Relaxed structures: Zn2SiO4

One point defect at a time was put into Zn2SiO4: Si vacancy; Zn-on-Si antisite; Cu interstitial. The perfect cell has 28 atoms. Its lattice was held, and the atoms relaxed.

A neutral Zn-on-Si antisite in Zn2SiO4 (I-42d), 28-atom cell, spin-polarized, relaxed in PBE (VASP):
{"group": "P-4", "cell": {"a": 7.123, "c": 6.518}, "sites": [["O", "4h", 0.02, 0.1898, 0.3591], ["O", "4h", 0.0208, 0.3064, 0.8955], ["O", "4h", 0.1925, 0.5175, 0.6169], ["O", "4h", 0.2778, 0.5162, 0.1627], ["Si", "1b", 0, 0, 0.5], ["Si", "2g", 0, 0.5, 0.7574], ["Zn", "1c", 0.5, 0.5, 0], ["Zn", "4h", 0.1494, 0.7506, 0.1285], ["Zn", "4h", 0.2478, 0.3431, 0.3857]]}

A neutral Cu interstitial in Zn2SiO4 (I-42d), 28-atom cell, relaxed in PBE (VASP):
29
Lattice="0 0 6.5175 -7.1234 0 0 0 -7.1234 0" pbc="T T T"
O -2.22 -0.027 0.63
Zn -1.341 -1.75 0.721
O -4.935 -7.042 0.849
O -4.906 -3.755 0.823
O -2.213 -3.5 0.824
Zn -6.003 -5.384 0.853
Cu -6.05 -2.483 1.506
Si -3.493 -7.09 1.659
O -0.16 -1.347 2.324
O -0.08 -5.72 2.374
Zn -1.763 -4.635 2.399
O -3.371 -1.355 2.55
O -3.407 -5.726 2.562
Si -0.018 -7.109 3.242
Zn -4.864 -2.081 3.537
Zn -4.683 -5.422 4.026
O -5.738 -3.748 4.045
O -1.348 -3.541 3.993
Zn -2.165 -1.766 4.13
O -5.686 -0.067 4.081
O -1.298 -0.037 4.258
Si -7.12 -3.633 4.933
O -3.473 -4.966 5.507
O -3.682 -2.207 5.478
Zn -1.789 -5.927 5.685
O -7.084 -2.212 5.804
O -0.078 -4.984 5.86
Zn -5.41 -1.062 5.885
Si -3.569 -3.602 6.409
